Relaxed structures: BaSe2O5

One point defect at a time was put into BaSe2O5: O vacancy (site 1 of 3); O vacancy (site 3 of 3); Cu interstitial. The perfect cell has 32 atoms. Its lattice was held, and the atoms relaxed.

BaSe2O5 (C2/c), relaxed in r2SCAN+D3(BJ):
{"group": "C2/c", "cell": {"a": 14.767, "b": 4.831, "c": 9.239, "beta": 127.27}, "sites": [["Ba", "4a", 0, 0, 0], ["O", "4e", 0, 0.3652, 0.75], ["O", "8f", 0.1273, 0.1522, 0.3694], ["O", "8f", 0.1374, 0.4985, 0.0957], ["Se", "8f", 0.1457, 0.4884, 0.4244]]}

A neutral O vacancy (site 1 of 3) in BaSe2O5 (C2/c), 32-atom cell, relaxed in r2SCAN+D3(BJ):
31
Lattice="-7.5641 -2.4153 0.2025 -1.9371 2.4153 -7.1249 0 -9.6611 0" pbc="T T T"
O -4.496 -6.576 -6.189
O -4.464 -1.684 -6.192
Se -4.895 -4.95 -6.075
Se -4.569 -0.014 -5.954
O -8.696 -2.288 -5.791
O -8.46 -7.284 -5.707
O -3.355 -4.228 -5.294
O -5.819 -4.865 -4.699
Se -2.107 -0.03 -4.628
O -5.521 0.131 -4.572
Se -1.807 -4.934 -4.524
O -2.195 -6.561 -4.378
O -2.229 -1.701 -4.414
Ba -4.741 -2.45 -3.431
Ba -4.734 -7.186 -3.324
O -7.311 -7.989 -2.611
O -7.32 -3.135 -2.589
Se -7.68 -9.619 -2.496
Se -7.708 -4.751 -2.46
O -3.643 -9.698 -2.145
O -3.651 -4.83 -2.102
O -6.157 -10.317 -1.645
O -6.155 -5.459 -1.616
O -1.09 -7.274 -1.353
O -1.106 -2.419 -1.31
Se -4.61 -9.655 -0.798
Se -4.627 -4.716 -0.758
O -5.011 -3.099 -0.679
O -4.986 -8.025 -0.641
Ba -0.016 -4.855 -0.051
Ba -7.581 -2.372 0.088

A neutral O vacancy (site 1 of 3) in BaSe2O5 (C2/c), 32-atom cell, relaxed in rVV10:
31
Lattice="-7.4844 -2.4342 0.1434 -1.9764 2.4342 -7.2735 0 -9.7367 0" pbc="T T T"
O -4.524 -6.675 -6.336
O -4.519 -1.719 -6.343
Se -4.945 -5.01 -6.228
Se -4.643 -0.006 -6.102
O -8.558 -2.312 -5.993
O -8.333 -7.361 -5.904
O -3.364 -4.252 -5.418
O -5.89 -4.926 -4.823
Se -2.058 -0.03 -4.733
O -5.59 0.125 -4.671
Se -1.774 -4.982 -4.629
O -2.178 -6.653 -4.479
O -2.209 -1.74 -4.526
Ba -4.748 -2.479 -3.561
Ba -4.739 -7.234 -3.438
O -7.316 -8.024 -2.694
O -7.313 -3.126 -2.674
Se -7.693 -9.695 -2.574
Se -7.719 -4.776 -2.523
O -3.559 -9.738 -2.311
O -3.542 -4.86 -2.227
O -6.105 -10.417 -1.723
O -6.11 -5.517 -1.707
O -1.166 -7.327 -1.319
O -1.176 -2.4 -1.252
Se -4.501 -9.727 -0.904
Se -4.509 -4.74 -0.833
O -4.904 -3.087 -0.762
O -4.894 -8.06 -0.714
Ba -7.466 -2.388 0.05
Ba -7.486 -7.328 0.105

A neutral O vacancy (site 3 of 3) in BaSe2O5 (C2/c), 32-atom cell, relaxed in r2SCAN+D3(BJ):
31
Lattice="-7.5641 -2.4153 0.2025 -1.9371 2.4153 -7.1249 0 -9.6611 0" pbc="T T T"
O -4.532 -6.514 -6.129
O -4.381 -1.68 -6.108
Se -4.923 -4.887 -6.038
Se -4.846 -0.085 -6.035
O -8.567 -7.277 -5.856
O -3.372 -4.182 -5.184
Se -1.629 -0.065 -4.994
O -3.303 0.575 -4.99
O -5.874 -4.768 -4.696
O -5.789 0.021 -4.686
Se -1.776 -4.892 -4.586
O -2.134 -6.511 -4.386
O -1.756 -1.73 -4.42
Ba -4.635 -7.226 -3.309
Ba -4.546 -2.417 -3.278
Se -7.881 -4.614 -2.664
Se -7.657 -9.624 -2.567
O -7.272 -7.995 -2.644
O -7.268 -3.07 -2.631
O -3.812 -4.847 -2.094
O -3.631 -9.702 -2.029
O -6.154 -10.315 -1.639
O -1.331 -2.286 -1.554
O -1.115 -7.294 -1.449
O -6.239 -5.448 -1.292
Se -4.654 -9.637 -0.725
Se -4.742 -4.823 -0.683
O -5.013 -8.002 -0.607
O -5.059 -3.162 -0.478
Ba -0.166 -9.601 -0.203
Ba -0.112 -4.924 -0.172

A neutral O vacancy (site 3 of 3) in BaSe2O5 (C2/c), 32-atom cell, relaxed in rVV10:
31
Lattice="-7.4844 -2.4342 0.1434 -1.9764 2.4342 -7.2735 0 -9.7367 0" pbc="T T T"
O -4.578 -6.611 -6.268
O -4.427 -1.724 -6.282
Se -4.991 -4.947 -6.195
Se -4.927 -0.097 -6.233
O -8.425 -7.33 -6.028
O -3.379 -4.203 -5.327
O -3.268 0.646 -5.217
Se -1.601 -0.089 -5.089
O -5.961 -4.817 -4.824
O -5.824 0.011 -4.808
Se -1.748 -4.911 -4.677
O -2.105 -6.576 -4.475
O -1.838 -1.768 -4.468
Ba -4.606 -7.313 -3.449
Ba -4.555 -2.416 -3.438
Se -7.676 -9.683 -2.657
O -7.26 -8.019 -2.726
Se -7.857 -4.654 -2.687
O -7.235 -3.074 -2.69
O -3.732 -4.839 -2.277
O -3.546 -9.769 -2.195
O -6.105 -10.411 -1.709
O -1.204 -7.332 -1.428
O -6.151 -5.527 -1.365
O -1.359 -2.291 -1.45
Se -4.547 -9.72 -0.829
Se -4.607 -4.88 -0.793
O -4.903 -8.041 -0.686
O -4.96 -3.186 -0.501
Ba -0.144 -9.658 -0.157
Ba -0.081 -4.979 -0.135

A neutral Cu interstitial in BaSe2O5 (C2/c), 32-atom cell, spin-polarized, relaxed in r2SCAN+D3(BJ):
33
Lattice="-7.5641 -2.4153 0.2025 -1.9371 2.4153 -7.1249 0 -9.6611 0" pbc="T T T"
O -4.873 -6.546 -6.168
O -4.417 -1.592 -6.205
Se -4.673 0.049 -6.191
Se -5.66 -5.053 -5.904
O -8.36 -7.11 -5.676
O -8.219 -2.359 -5.577
O -3.222 0.714 -5.364
Cu -6.981 -8.253 -5.292
O -3.182 -4.08 -5.233
O -5.696 0.183 -4.813
Se -1.843 -4.708 -4.455
Se -1.637 -0.061 -4.465
O -2.132 -6.387 -4.408
O -2.057 -1.665 -4.407
O -5.689 -4.927 -4.22
Ba -4.657 -2.49 -3.529
Ba -4.439 -7.162 -3.329
Se -7.675 -9.579 -2.577
O -7.223 -7.976 -2.637
O -7.308 -3.144 -2.544
Se -7.617 -4.783 -2.357
O -3.625 -0.155 -2.278
O -3.59 -4.749 -2.052
O -6.185 -10.396 -1.766
O -6.098 -5.445 -1.505
O -1.096 -7.249 -1.436
O -1.003 -2.39 -1.184
Se -4.647 -9.728 -0.966
O -5.055 -8.111 -0.898
Se -4.586 -4.664 -0.718
O -5.001 -3.049 -0.643
Ba -0.219 -9.499 -0.059
Ba -0.067 -4.901 -0.061

A neutral Cu interstitial in BaSe2O5 (C2/c), 32-atom cell, spin-polarized, relaxed in rVV10:
33
Lattice="-7.4844 -2.4342 0.1434 -1.9764 2.4342 -7.2735 0 -9.7367 0" pbc="T T T"
O -4.432 -1.644 -6.368
O -4.884 -6.591 -6.342
Se -4.637 0.048 -6.34
Se -5.715 -5.072 -6.068
O -8.304 -7.184 -5.901
O -7.939 -2.574 -5.69
O -3.141 0.712 -5.553
Cu -6.953 -8.365 -5.454
O -3.241 -4.107 -5.367
O -5.656 0.173 -4.887
Se -1.874 -4.722 -4.56
O -2.149 -6.445 -4.492
O -2.052 -1.755 -4.467
Se -1.513 -0.146 -4.528
O -5.758 -4.974 -4.343
Ba -4.717 -2.475 -3.667
Ba -4.462 -7.218 -3.453
Se -7.7 -9.605 -2.664
O -7.231 -7.966 -2.703
O -7.319 -3.158 -2.639
Se -7.614 -4.856 -2.436
O -3.525 -0.147 -2.398
O -3.521 -4.698 -2.204
O -6.161 -10.466 -1.849
O -6.055 -5.512 -1.589
O -1.212 -7.266 -1.428
O -1.072 -2.416 -1.161
Se -4.551 -9.792 -1.047
O -4.964 -8.133 -0.977
Se -4.484 -4.662 -0.802
O -4.97 -3.032 -0.686
Ba -0.271 -9.511 -0.076
Ba -0.03 -4.939 -0.042
